Relaxed structures: TaNbO5

In TaNbO5, one Nb atom in 4 was replaced by V, Zr or W. All runs used one cell of 28 atoms, in which the atoms and the lattice relaxed.

TaNbO5 (C2/m), relaxed in r2SCAN (VASP):
{"group": "C2/m", "cell": {"a": 13.621, "b": 7.722, "c": 3.839, "beta": 106.35}, "sites": [["Nb", "4i", 0.1452, 0.5, 0.6453], ["O", "2c", 0, 0, 0.5], ["O", "2d", 0, 0.5, 0.5], ["O", "4i", 0.1829, 0, 0.183], ["O", "4i", 0.1868, 0.5, 0.1869], ["O", "8j", 0.1497, 0.2515, 0.6501], ["Ta", "4i", 0.1457, 0, 0.6459]]}

TaNbO5 (C2/m), relaxed in PBEsol (VASP):
{"group": "C2/m", "cell": {"a": 13.573, "b": 7.718, "c": 3.838, "beta": 106.41}, "sites": [["Nb", "4i", 0.1456, 0.5, 0.6457], ["O", "2c", 0, 0, 0.5], ["O", "2d", 0, 0.5, 0.5], ["O", "4i", 0.1831, 0, 0.1831], ["O", "4i", 0.1865, 0.5, 0.1867], ["O", "8j", 0.15, 0.2516, 0.6503], ["Ta", "4i", 0.1463, 0, 0.6463]]}

V substituting for Nb in TaNbO5 (C2/m), 1 in 4, relaxed in r2SCAN (VASP):
28
Lattice="2.1187 0 -7.3724 0 7.6259 0 6.7713 -3.813 -0.0544" pbc="T T T"
O 4.469 0 -6.671
O 4.472 3.813 -6.697
Nb 6.58 0 -6.228
Ta 6.555 3.813 -6.104
O 6.497 -1.89 -5.992
O 6.497 1.89 -5.992
O 1.672 3.813 -5.75
O 1.645 0 -5.641
Nb 3.421 3.813 -5.077
Ta 3.434 0 -4.995
O 3.484 1.921 -4.894
O 3.484 5.705 -4.894
O 5.561 3.813 -4.36
O 5.538 0 -4.312
O 3.278 0 -3.026
O 3.357 3.813 -2.998
V 5.57 0 -2.545
O 5.398 -1.813 -2.385
O 5.398 1.813 -2.385
Ta 5.478 3.813 -2.413
O 7.262 0 -2.111
O 7.287 3.813 -1.92
Nb 2.314 3.813 -1.389
Ta 2.384 0 -1.338
O 2.263 1.923 -1.201
O 2.263 5.703 -1.201
O 4.449 0 -0.752
O 4.449 3.813 -0.704

V substituting for Nb in TaNbO5 (C2/m), 1 in 4, relaxed in PBEsol (VASP):
28
Lattice="2.1192 0 -7.3709 0 7.619 0 6.7473 -3.8095 -0.0617" pbc="T T T"
O 4.462 0 -6.678
O 4.46 3.809 -6.702
Nb 6.558 0 -6.231
Ta 6.534 3.809 -6.108
O 6.481 -1.888 -5.99
O 6.481 1.888 -5.99
O 1.671 3.809 -5.74
O 1.649 0 -5.642
Nb 3.421 3.809 -5.072
Ta 3.439 0 -4.995
O 3.484 1.921 -4.892
O 3.484 5.698 -4.892
O 5.544 3.809 -4.369
O 5.527 0 -4.323
O 3.271 0 -3.03
O 3.347 3.809 -3.002
V 5.553 0 -2.551
O 5.378 -1.812 -2.392
O 5.378 1.812 -2.392
Ta 5.454 3.809 -2.422
O 7.238 0 -2.117
O 7.264 3.809 -1.93
Nb 2.315 3.809 -1.383
Ta 2.385 0 -1.34
O 2.244 1.923 -1.203
O 2.244 5.696 -1.203
O 4.438 0 -0.759
O 4.429 3.809 -0.709

Zr substituting for Nb in TaNbO5 (C2/m), 1 in 4, relaxed in r2SCAN (VASP):
28
Lattice="2.0156 0 -7.4551 0 7.7528 0 6.7989 -3.8764 0.0483" pbc="T T T"
O 4.22 0 -6.756
O 4.347 3.876 -6.706
O 6.422 -1.933 -6.178
O 6.422 1.933 -6.178
Nb 6.491 0 -6.126
Ta 6.473 3.876 -6.105
O 8.287 0 -5.506
O 8.269 3.876 -5.497
Ta 3.314 0 -5.01
O 3.325 1.952 -4.967
Nb 3.322 3.876 -4.988
O 3.325 5.801 -4.967
O 5.386 0 -4.526
O 5.453 3.876 -4.436
O 3.276 0 -3.02
O 3.38 3.876 -2.983
O 5.649 -1.994 -2.598
O 5.649 1.994 -2.598
Zr 5.452 0 -2.409
Ta 5.466 3.876 -2.375
O 0.489 0 -1.739
O 0.541 3.876 -1.652
Ta 2.309 0 -1.263
O 2.45 1.944 -1.285
O 2.45 5.809 -1.285
Nb 2.309 3.876 -1.245
O 4.534 3.876 -0.658
O 4.395 0 -0.637

Zr substituting for Nb in TaNbO5 (C2/m), 1 in 4, relaxed in PBEsol (VASP):
28
Lattice="2.0112 0 -7.452 0 7.742 0 6.772 -3.871 0.045" pbc="T T T"
O 4.216 0 -6.749
O 4.328 3.871 -6.704
O 6.392 -1.929 -6.18
O 6.392 1.929 -6.18
Nb 6.46 0 -6.13
Ta 6.442 3.871 -6.111
O 8.256 0 -5.514
O 8.239 3.871 -5.506
Ta 3.309 0 -5.004
O 3.308 1.95 -4.959
Nb 3.312 3.871 -4.988
O 3.308 5.792 -4.959
O 5.367 0 -4.519
O 5.428 3.871 -4.437
O 3.264 0 -3.018
O 3.368 3.871 -2.983
O 5.65 -1.99 -2.603
O 5.65 1.99 -2.603
Zr 5.429 0 -2.412
Ta 5.438 3.871 -2.383
O 0.484 0 -1.726
O 0.537 3.871 -1.649
Ta 2.306 0 -1.259
O 2.442 1.943 -1.287
O 2.442 5.799 -1.287
Nb 2.307 3.871 -1.243
O 4.51 3.871 -0.663
O 4.38 0 -0.641

W substituting for Nb in TaNbO5 (C2/m), 1 in 4, relaxed in r2SCAN (VASP):
28
Lattice="2.1162 0 -7.3604 0 7.7097 0 6.8055 -3.8548 -0.0422" pbc="T T T"
O 4.447 0 -6.695
O 4.457 3.855 -6.695
O 6.524 -1.917 -6.1
Nb 6.581 0 -6.083
O 6.524 1.917 -6.1
Ta 6.554 3.855 -6.089
O 1.59 0 -5.518
O 1.592 3.855 -5.522
Ta 3.408 0 -5.003
O 3.473 1.933 -4.981
Nb 3.414 3.855 -4.994
O 3.473 5.777 -4.981
O 5.563 3.855 -4.378
O 5.56 0 -4.339
O 3.41 0 -3.008
O 3.391 3.855 -3.009
O 5.472 -1.895 -2.413
W 5.5 0 -2.406
O 5.472 1.895 -2.413
Ta 5.492 3.855 -2.407
O 7.271 0 -1.888
O 7.323 3.855 -1.877
Ta 2.338 0 -1.317
O 2.364 1.934 -1.326
Nb 2.345 3.855 -1.317
O 2.364 5.775 -1.326
O 4.517 0 -0.74
O 4.484 3.855 -0.709

W substituting for Nb in TaNbO5 (C2/m), 1 in 4, relaxed in PBEsol (VASP):
28
Lattice="2.1154 0 -7.3578 0 7.706 0 6.7821 -3.853 -0.0482" pbc="T T T"
O 4.439 0 -6.695
O 4.444 3.853 -6.696
O 6.506 -1.915 -6.104
Nb 6.559 0 -6.087
O 6.506 1.915 -6.104
Ta 6.53 3.853 -6.093
O 1.589 0 -5.516
O 1.59 3.853 -5.52
Ta 3.408 0 -5.002
O 3.468 1.933 -4.98
Nb 3.412 3.853 -4.992
O 3.468 5.773 -4.98
O 5.545 3.853 -4.381
O 5.549 0 -4.343
O 3.407 0 -3.007
O 3.38 3.853 -3.01
O 5.452 -1.893 -2.418
W 5.478 0 -2.411
O 5.452 1.893 -2.418
Ta 5.468 3.853 -2.413
O 7.249 0 -1.891
O 7.299 3.853 -1.882
Ta 2.338 0 -1.315
O 2.36 1.935 -1.329
Nb 2.344 3.853 -1.316
O 2.36 5.771 -1.329
O 4.503 0 -0.741
O 4.464 3.853 -0.715
